Relaxed structures: Rh2AlIn

In Rh2AlIn, every Rh atom was replaced by Co or Ir. Each began in the structure of Rh2AlIn, and the atoms and the lattice relaxed within its symmetry.

Rh2AlIn (P-3m1), relaxed in r2SCAN (VASP):
{"group": "P-3m1", "cell": {"a": 4.38, "c": 10.797}, "sites": [["Al", "1a", 0, 0, 0], ["Al", "2d", "1/3", "2/3", 0.842], ["In", "1b", 0, 0, 0.5], ["In", "2d", "1/3", "2/3", 0.3254], ["Rh", "2c", 0, 0, 0.2303], ["Rh", "2d", "1/3", "2/3", 0.0741], ["Rh", "2d", "1/3", "2/3", 0.5962]]}

Rh2AlIn (P-3m1), relaxed in PBEsol (VASP):
{"group": "P-3m1", "cell": {"a": 4.363, "c": 10.743}, "sites": [["Al", "1a", 0, 0, 0], ["Al", "2d", "1/3", "2/3", 0.8412], ["In", "1b", 0, 0, 0.5], ["In", "2d", "1/3", "2/3", 0.326], ["Rh", "2c", 0, 0, 0.2313], ["Rh", "2d", "1/3", "2/3", 0.0745], ["Rh", "2d", "1/3", "2/3", 0.5955]]}

Co2AlIn (P-3m1), spin-polarized, relaxed in PBEsol (VASP):
{"group": "P-3m1", "cell": {"a": 4.173, "c": 10.321}, "sites": [["Al", "1a", 0, 0, 0], ["Al", "2d", "1/3", "2/3", 0.843], ["Co", "2c", 0, 0, 0.2312], ["Co", "2d", "1/3", "2/3", 0.075], ["Co", "2d", "1/3", "2/3", 0.5947], ["In", "1b", 0, 0, 0.5], ["In", "2d", "1/3", "2/3", 0.3241]]}

Ir2AlIn (P-3m1), relaxed in PBEsol (VASP):
{"group": "P-3m1", "cell": {"a": 4.383, "c": 10.893}, "sites": [["Al", "1b", 0, 0, 0.5], ["Al", "2d", "1/3", "2/3", 0.6582], ["In", "1a", 0, 0, 0], ["In", "2d", "1/3", "2/3", 0.1733], ["Ir", "2c", 0, 0, 0.2716], ["Ir", "2d", "1/3", "2/3", 0.4263], ["Ir", "2d", "1/3", "2/3", 0.8987]]}

Co2AlIn (P-3m1), held on the lattice of Rh2AlIn, spin-polarized, relaxed in r2SCAN (VASP):
{"group": "P-3m1", "cell": {"a": 4.379, "c": 10.798}, "sites": [["Al", "1a", 0, 0, 0], ["Al", "2d", "1/3", "2/3", 0.8467], ["Co", "2c", 0, 0, 0.2277], ["Co", "2d", "1/3", "2/3", 0.0733], ["Co", "2d", "1/3", "2/3", 0.5973], ["In", "1b", 0, 0, 0.5], ["In", "2d", "1/3", "2/3", 0.3202]]}

Co2AlIn (P-3m1), held on the lattice of Rh2AlIn, spin-polarized, relaxed in PBEsol (VASP):
{"group": "P-3m1", "cell": {"a": 4.363, "c": 10.743}, "sites": [["Al", "1b", 0, 0, 0.5], ["Al", "2d", "1/3", "2/3", 0.6555], ["Co", "2c", 0, 0, 0.2719], ["Co", "2d", "1/3", "2/3", 0.4263], ["Co", "2d", "1/3", "2/3", 0.8994], ["In", "1a", 0, 0, 0], ["In", "2d", "1/3", "2/3", 0.1777]]}
